Relaxed structures: LaAg2Zn

Films of LaAg2Zn with (11-20) faces were cut to different thicknesses. Each has the bulk's composition, and bare surfaces. Indices refer to the conventional cell of the ordered crystal (R-3m). The in-plane lattice was held at the bulk's, and all atoms relaxed.

The (11-20) surface of LaAg2Zn (R-3m), 4.6 Å film, relaxed in r2SCAN:
8
Lattice="7.2405 -0.0252 0 -1.3257 5.4151 0 0 0 15.2868" pbc="T T F"
Ag 5.155 0.387 6.309
Ag 0.76 5.003 6.309
La 2.957 2.695 6.747
Zn -0.663 2.708 6.762
La 0 0 8.539
Zn 3.62 -0.013 8.525
Ag 5.043 2.283 8.977
Ag 0.872 3.107 8.977

The (11-20) surface of LaAg2Zn (R-3m), 4.6 Å film, relaxed in PBEsol:
8
Lattice="7.145 -0.0004 0 -1.2899 5.3358 0 0 0 15.2868" pbc="T T F"
Ag 5.07 0.39 6.326
Ag 0.785 4.945 6.326
Zn -0.645 2.668 6.729
La 2.928 2.668 6.775
La 0 0 8.511
Zn 3.572 0 8.558
Ag 5.003 2.277 8.961
Ag 0.852 3.059 8.961

The (11-20) surface of LaAg2Zn (R-3m), 6.9 Å film, relaxed in r2SCAN:
12
Lattice="7.2405 -0.0252 0 -1.3257 5.4151 0 0 0 17.5737" pbc="T T F"
Ag 5.065 0.413 6.48
Ag 0.85 4.977 6.48
Zn -0.663 2.708 6.638
La 2.957 2.695 6.553
La 0 0 8.787
Zn 3.62 -0.013 8.787
Ag 5.027 2.33 8.787
Ag 0.888 3.06 8.787
Zn -0.663 2.708 10.936
La 2.957 2.695 11.021
Ag 5.065 0.413 11.094
Ag 0.85 4.977 11.094

The (11-20) surface of LaAg2Zn (R-3m), 6.9 Å film, relaxed in PBEsol:
12
Lattice="7.145 -0.0004 0 -1.2899 5.3358 0 0 0 17.5737" pbc="T T F"
Ag 5.009 0.411 6.512
Ag 0.846 4.924 6.512
Zn -0.645 2.668 6.643
La 2.928 2.668 6.56
La 0 0 8.787
Zn 3.572 0 8.787
Ag 4.961 2.325 8.787
Ag 0.894 3.011 8.787
Zn -0.645 2.668 10.931
La 2.928 2.668 11.014
Ag 5.009 0.411 11.061
Ag 0.846 4.924 11.061

The (11-20) surface of LaAg2Zn (R-3m), 9.1 Å film, relaxed in r2SCAN:
16
Lattice="7.2405 -0.0252 0 -1.3257 5.4151 0 0 0 19.8605" pbc="T T F"
Ag 5.058 0.438 6.462
Ag 0.857 4.952 6.462
Zn -0.663 2.708 6.618
La 2.957 2.695 6.608
La 0 0 8.714
Zn 3.62 -0.013 8.748
Ag 5.083 2.307 8.845
Ag 0.832 3.083 8.845
Ag 5.115 0.363 11.015
Ag 0.8 5.027 11.015
Zn -0.663 2.708 11.112
La 2.957 2.695 11.147
Zn 3.62 -0.013 13.243
La 0 0 13.253
Ag 5.14 2.232 13.398
Ag 0.775 3.158 13.398

The (11-20) surface of LaAg2Zn (R-3m), 9.1 Å film, relaxed in PBEsol:
16
Lattice="7.145 -0.0004 0 -1.2899 5.3358 0 0 0 19.8605" pbc="T T F"
Ag 5.001 0.434 6.492
Ag 0.855 4.901 6.492
Zn -0.645 2.668 6.635
La 2.928 2.668 6.641
La 0 0 8.713
Zn 3.572 0 8.754
Ag 5.022 2.299 8.858
Ag 0.833 3.036 8.858
Ag 5.05 0.368 11.003
Ag 0.805 4.967 11.003
Zn -0.645 2.668 11.106
La 2.928 2.668 11.147
La 0 0 13.22
Zn 3.572 0 13.226
Ag 5.072 2.233 13.368
Ag 0.783 3.102 13.368
